Relaxed structures: Ru2PS2Br

Biaxial strain was applied to Ru2PS2Br in the (001) plane. Positive strain is tensile. The atoms and the rest of the lattice relaxed, so that the only stress is the imposed one.

Ru2PS2Br (P21), +0.75% biaxial strain in the (001) plane, relaxed in LDA:
{"group": "P2_1", "cell": {"a": 5.732, "b": 5.711, "c": 5.745, "beta": 91.3}, "sites": [["Br", "2a", 0.1219, 0.1283, 0.1332], ["P", "2a", 0.3717, 0.3817, 0.6143], ["Ru", "2a", 0.2568, 0.9957, 0.5255], ["Ru", "2a", 0.2763, 0.5158, 0.9926], ["S", "2a", 0.1425, 0.611, 0.3931], ["S", "2a", 0.3914, 0.8674, 0.862]]}

Ru2PS2Br (P21), +1.5% biaxial strain in the (001) plane, relaxed in LDA:
{"group": "P2_1", "cell": {"a": 5.714, "b": 5.754, "c": 5.787, "beta": 91.41}, "sites": [["Br", "2a", 0.1223, 0.629, 0.1342], ["P", "2a", 0.3711, 0.8815, 0.6147], ["Ru", "2a", 0.2568, 0.4956, 0.5263], ["Ru", "2a", 0.2767, 0.016, 0.9918], ["S", "2a", 0.1429, 0.1112, 0.3933], ["S", "2a", 0.391, 0.3668, 0.8614]]}

Ru2PS2Br (P21), +2.25% biaxial strain in the (001) plane, relaxed in LDA:
{"group": "P2_1", "cell": {"a": 5.698, "b": 5.796, "c": 5.83, "beta": 91.53}, "sites": [["Br", "2a", 0.1227, 0.6296, 0.1353], ["P", "2a", 0.3707, 0.8813, 0.6151], ["Ru", "2a", 0.2569, 0.4955, 0.5271], ["Ru", "2a", 0.2772, 0.0161, 0.9908], ["S", "2a", 0.1432, 0.1113, 0.3936], ["S", "2a", 0.3906, 0.3661, 0.8608]]}

Ru2PS2Br (P21), +2.25% biaxial strain in the (001) plane, other dimensions held, relaxed in LDA:
{"group": "P2_1", "cell": {"a": 5.751, "b": 5.796, "c": 5.83, "beta": 91.25}, "sites": [["Br", "2a", 0.121, 0.6295, 0.1353], ["P", "2a", 0.3712, 0.8812, 0.6145], ["Ru", "2a", 0.2577, 0.4954, 0.5277], ["Ru", "2a", 0.2781, 0.0164, 0.9907], ["S", "2a", 0.1435, 0.1111, 0.3939], ["S", "2a", 0.3922, 0.3664, 0.8608]]}
